Relaxed structures: In

The outermost plane of In on both faces of a (001) film of In was replaced by Al, Fe or Sn. The film has 4 atoms in its cell. They relaxed, at the in-plane lattice that an earlier step gave it.

A (001) film of In, about 7 Å thick, relaxed in PBEsol (GPAW):
4
Lattice="3.7233 0 0 0 3.7233 0 0 0 18.5824" pbc="T T F"
In 1.862 1.862 6.602
In 0 0 8.397
In 1.862 1.862 10.185
In 0 0 11.981

A (001) film of In, about 7 Å thick, with Al for the outermost In, relaxed in PBEsol (GPAW):
4
Lattice="3.7233 0 0 0 3.7233 0 0 0 18.4094" pbc="T T F"
Al 1.862 1.862 7.259
In 0 0 8.183
In 1.862 1.862 10.226
Al 0 0 11.15

A (001) film of In, about 7 Å thick, with Fe for the outermost In, spin-polarized, relaxed in PBEsol (GPAW):
4
Lattice="3.7233 0 0 0 3.7233 0 0 0 18.4094" pbc="T T F"
In 0 0 7.394
Fe 1.862 1.862 8.401
Fe 0 0 10.008
In 1.862 1.862 11.015

A (001) film of In, about 7 Å thick, with Sn for the outermost In, relaxed in PBEsol (GPAW):
4
Lattice="3.7233 0 0 0 3.7233 0 0 0 18.4094" pbc="T T F"
Sn 1.862 1.862 6.852
In 0 0 8.375
In 1.862 1.862 10.034
Sn 0 0 11.557
